Mg3SiO5 (P4/nmm)

Mg3SiO5 was modelled from Cd3SiO5 (P4/nmm) by replacing Cd by Zn, then replacing Zn by Mg.

Method
PBE: plane-wave DFT (VASP), gave the structure
SevenNet-l3i5: machine-learned potential, relaxed for itself
r2SCAN: meta-GGA DFT (VASP), at the PBE geometry

Computing times, on virtual CPUs of a shared server
Method | k-points | One run
PBE (VASP) | 3×3×4 | 75 s on 1 CPU
r2SCAN (VASP) | 3×3×4 | 6.9 min on 1 CPU
SevenNet-l3i5 | n/a | 1.9 s on 1 CPU
One run is the wall time to compute the 18-atom cell from scratch, at fixed geometry with those k-points, plus any analysis of its bands, orbitals and charges, which differs between methods.

A machine-learned potential finds that this structure, once disturbed, distorts and gains at least 5 meV per atom.

Properties
Band gap (eV): PBE gives 3.81, r2SCAN gives 4.49
Formation energy (eV/atom): PBE gives −2.763, SevenNet-l3i5 gives −2.732
Volume per atom (Å³): PBE gives 10.72, SevenNet-l3i5 gives 10.76
Bulk modulus (GPa): SevenNet-l3i5 gives 136
Harmonic-mean electron mass (m_e): PBE gives 0.373
Harmonic-mean hole mass (m_e): PBE gives 1.58

In PBE the gap is direct; the valence edge is mainly O p; the conduction edge is mainly O s and Mg s.

Stability
At 0 K, SevenNet-l3i5 finds it unstable, with imaginary vibration at the zone centre (down to 120i cm⁻¹).

Structure
Tetragonal, P4/nmm (No. 129, origin choice 1), with a = 6.462 Å, c = 4.622 Å
O 2c (0, 1/2, 0.347), 8i (0.199, 0, 0.220)
Si 2a (0, 0, 0)
Mg 2c (1/2, 0, 0.079), 4e (1/4, 1/4, 1/2)

Si has 4 O at 1.64 Å.